Relaxed structures: SrRuO3

Hydrostatic pressure was applied to SrRuO3. The atoms and the lattice relaxed at each pressure.

SrRuO3 (I4/mcm), spin-polarized, relaxed in BEEF-vdW (VASP):
{"group": "I4/mcm", "cell": {"a": 5.583, "c": 8.118}, "sites": [["O", "4a", 0, 0, 0.25], ["O", "8h", 0.2013, 0.2987, 0.5], ["Ru", "4c", 0, 0, 0], ["Sr", "4b", 0, 0.5, 0.25]]}

SrRuO3 (I4/mcm), at 1.5 GPa, spin-polarized, relaxed in r2SCAN (VASP):
{"group": "I4/mcm", "cell": {"a": 5.507, "c": 7.975}, "sites": [["O", "4a", 0, 0, 0.25], ["O", "8h", 0.2052, 0.2948, 0.5], ["Ru", "4c", 0, 0, 0], ["Sr", "4b", 0, 0.5, 0.25]]}

SrRuO3 (I4/mcm), at 1.5 GPa, spin-polarized, relaxed in PBEsol (Quantum ESPRESSO):
{"group": "I4/mcm", "cell": {"a": 5.467, "c": 7.894}, "sites": [["O", "4a", 0, 0, 0.25], ["O", "8h", 0.2021, 0.2979, 0.5], ["Ru", "4c", 0, 0, 0], ["Sr", "4b", 0, 0.5, 0.25]]}

SrRuO3 (I4/mcm), at 1.5 GPa, spin-polarized, relaxed in BEEF-vdW (VASP):
{"group": "I4/mcm", "cell": {"a": 5.565, "c": 8.096}, "sites": [["O", "4a", 0, 0, 0.25], ["O", "8h", 0.2009, 0.2991, 0.5], ["Ru", "4c", 0, 0, 0], ["Sr", "4b", 0, 0.5, 0.25]]}

SrRuO3 (I4/mcm), at 3 GPa, spin-polarized, relaxed in r2SCAN (VASP):
{"group": "I4/mcm", "cell": {"a": 5.492, "c": 7.958}, "sites": [["O", "4a", 0, 0, 0.25], ["O", "8h", 0.2048, 0.2952, 0.5], ["Ru", "4c", 0, 0, 0], ["Sr", "4b", 0, 0.5, 0.25]]}

SrRuO3 (I4/mcm), at 3 GPa, spin-polarized, relaxed in PBEsol (Quantum ESPRESSO):
{"group": "I4/mcm", "cell": {"a": 5.452, "c": 7.877}, "sites": [["O", "4a", 0, 0, 0.25], ["O", "8h", 0.2017, 0.2983, 0.5], ["Ru", "4c", 0, 0, 0], ["Sr", "4b", 0, 0.5, 0.25]]}

SrRuO3 (I4/mcm), at 3 GPa, spin-polarized, relaxed in BEEF-vdW (VASP):
{"group": "I4/mcm", "cell": {"a": 5.547, "c": 8.075}, "sites": [["O", "4a", 0, 0, 0.25], ["O", "8h", 0.2006, 0.2994, 0.5], ["Ru", "4c", 0, 0, 0], ["Sr", "4b", 0, 0.5, 0.25]]}

SrRuO3 (I4/mcm), at 4.5 GPa, spin-polarized, relaxed in r2SCAN (VASP):
{"group": "I4/mcm", "cell": {"a": 5.477, "c": 7.942}, "sites": [["O", "4a", 0, 0, 0.25], ["O", "8h", 0.2044, 0.2956, 0.5], ["Ru", "4c", 0, 0, 0], ["Sr", "4b", 0, 0.5, 0.25]]}

SrRuO3 (I4/mcm), at 4.5 GPa, spin-polarized, relaxed in PBEsol (Quantum ESPRESSO):
{"group": "I4/mcm", "cell": {"a": 5.438, "c": 7.86}, "sites": [["O", "4a", 0, 0, 0.25], ["O", "8h", 0.2012, 0.2988, 0.5], ["Ru", "4c", 0, 0, 0], ["Sr", "4b", 0, 0.5, 0.25]]}

SrRuO3 (I4/mcm), at 4.5 GPa, spin-polarized, relaxed in BEEF-vdW (VASP):
{"group": "I4/mcm", "cell": {"a": 5.53, "c": 8.054}, "sites": [["O", "4a", 0, 0, 0.25], ["O", "8h", 0.2002, 0.2998, 0.5], ["Ru", "4c", 0, 0, 0], ["Sr", "4b", 0, 0.5, 0.25]]}
